Tm3FeCo2Si6 (Immm)

The starting structure is that of HfFeSi2 (Immm), with Hf replaced by Tm, and the Fe on one of its sites replaced by Co.

VASP relaxed the atoms and the lattice in PBE, with PBE PAW potentials (Si, Fe_pv, Co, Tm_3), a 520 eV cutoff, Gaussian smearing of 0.1 eV and 5×5×5 k-points along the computed cell's own vectors. The spins are collinear and spin–orbit coupling is left out, so no moment has an orbital part. An atom's moment is the part within a sphere round it, so the atoms' moments needn't add up to the cell's.

Computing times, on virtual CPUs of a shared Intel Xeon server
Method | k-points | Work | Runs | Total CPU time
PBE (VASP) | 5×5×5 | 1 cell of 24 atoms, relaxed | 5 | 7.3 h
A total includes any relaxation, mostly from another method's geometry, and further runs for band edges, spin states, other properties or references, whose cells and meshes can differ.

The 4f electrons of Tm are frozen in the core, as in Tm³⁺, so no computed moment includes theirs. By Hund's rules the free ion has 7 μB, from spin and orbit together, and a crystal's field can lower that. The PBE formation energy is against the pure elements, each relaxed by the same method, and has no fitted corrections. In a test on known compounds, such values lay typically 0.05 eV per atom from measured enthalpies, and over 0.18 in one case of ten. It doesn't show whether the crystal is stable against other compounds.

Property | Method and value
Net spin moment of the 24-atom cell, without the 4f electrons of Tm | PBE gives 0.05 μB
Formation energy | PBE gives −0.626 eV/atom
Volume | PBE gives 15.37 Å³ per atom

In PBE the state given has no atom with a moment of 0.1 μB or more, and no gap or one of under 0.1 eV. Its spins started with sizes of 3 μB on Fe and 2.5 μB on Co. The crystal was first relaxed from a start with parallel spins, and two other patterns of signs were then tried at that geometry. Both ended with much the same moments as the first. An order that wasn't tried may lie lower. The relaxation kept the symmetry of the atoms and their starting spins. Any distortions of under 0.02 Å were then averaged out.

The crystal is orthorhombic (Immm). Its 24-atom cell in JSON:
{"lattice_angstrom": [[-5.2445, 0.0, 0.0], [0.0, 7.923, 0.0], [2.6223, -3.9615, -8.876]], "species": ["Si", "Si", "Si", "Si", "Si", "Si", "Si", "Si", "Si", "Si", "Si", "Si", "Fe", "Fe", "Co", "Co", "Co", "Co", "Tm", "Tm", "Tm", "Tm", "Tm", "Tm"], "fractional": [[0.8559, 0.7079, 0.7117], [0.1441, 0.2921, 0.2883], [0.1441, 0.9962, 0.2883], [0.8559, 0.0038, 0.7117], [0.2968, 0.7968, 0.5936], [0.7032, 0.2032, 0.4064], [0.2407, 0.0, 0.0], [0.7593, 0.0, 0.0], [0.7577, 0.5, 0.0], [0.2838, 0.2838, 0.5677], [0.2423, 0.5, 0.0], [0.7162, 0.7162, 0.4323], [0.0, 0.2439, 0.0], [0.0, 0.7561, 0.0], [0.0, 0.0, 0.5], [0.5, 0.5, 0.5], [0.0, 0.5, 0.5], [0.5, 0.0, 0.5], [0.4053, 0.1632, 0.8106], [0.5947, 0.8368, 0.1894], [0.5947, 0.3525, 0.1894], [0.4053, 0.6475, 0.8106], [0.857, 0.357, 0.714], [0.143, 0.643, 0.286]]}

Spin moments in μB, without the 4f electrons of Tm, in the same order of atoms:
PBE: 0.00 0.00 0.00 0.00 0.00 0.00 0.00 0.00 0.00 0.00 0.00 0.00 0.02 0.02 0.00 0.00 0.00 0.00 0.00 0.00 0.00 0.00 0.00 0.00